Pt2Pd3Ge2Si3 (P3m1)

This crystal was built from Pt2Ni3Ge2Si3 (P3m1; itself made from Pt2Si3 by substitution) by replacing Ni by Pd.

VASP relaxed the cell in PBEsol, with PBE PAW potentials (Si, Ge_d, Pd, Pt), a 500 eV cutoff, Gaussian smearing of 0.1 eV. A copy was also relaxed with the machine-learned potential SevenNet-0.

Computing times, on virtual CPUs of a shared Intel Xeon server
Method | k-points | One run
PBEsol (VASP) | 10×10×3 | 2.1 min on 2 CPUs
TPSS (VASP) | 10×10×3 | 7.7 min on 2 CPUs
SevenNet-0 | n/a | under 1 s on 1 CPU
One run is the wall time to compute the 10-atom cell from scratch, at fixed geometry with those k-points, plus any analysis of its bands, orbitals and charges, which differs between methods.

A machine-learned potential finds that this structure, once disturbed, distorts and gains at least 142 meV per atom. The density of states is a broadened average over interpolated bands, and can be 20% or more from the value at the Fermi level itself.

The crystal is trigonal (P3m1). Its primitive cell in POSCAR format:
Pt2Pd3Ge2Si3
1.0
3.684 0 0
-1.842 3.1905 0
0 0 14.127
Si Pd Ge Pt
3 3 2 2
Direct
0.6667 0.3333 0.0491
0.6667 0.3333 0.4449
0 0 0.7292
0.3333 0.6667 0.5458
0.3333 0.6667 0.9573
0 0 0.2394
0.6667 0.3333 0.8528
0.3333 0.6667 0.155
0.3333 0.6667 0.3607
0.6667 0.3333 0.6659

At 0 K, SevenNet-0 finds it unstable, with imaginary vibration in a supercell of 40 atoms (down to 66i cm⁻¹).

Property | PBEsol | SevenNet-0
Formation energy (eV/atom) | −0.240 | −0.333
Volume per atom (Å³) | 16.60 | 16.99
Bulk modulus (GPa) | n/a | 116
Density of states at E_F (states/eV per atom) | 0.38 | n/a

It has no band gap in PBEsol.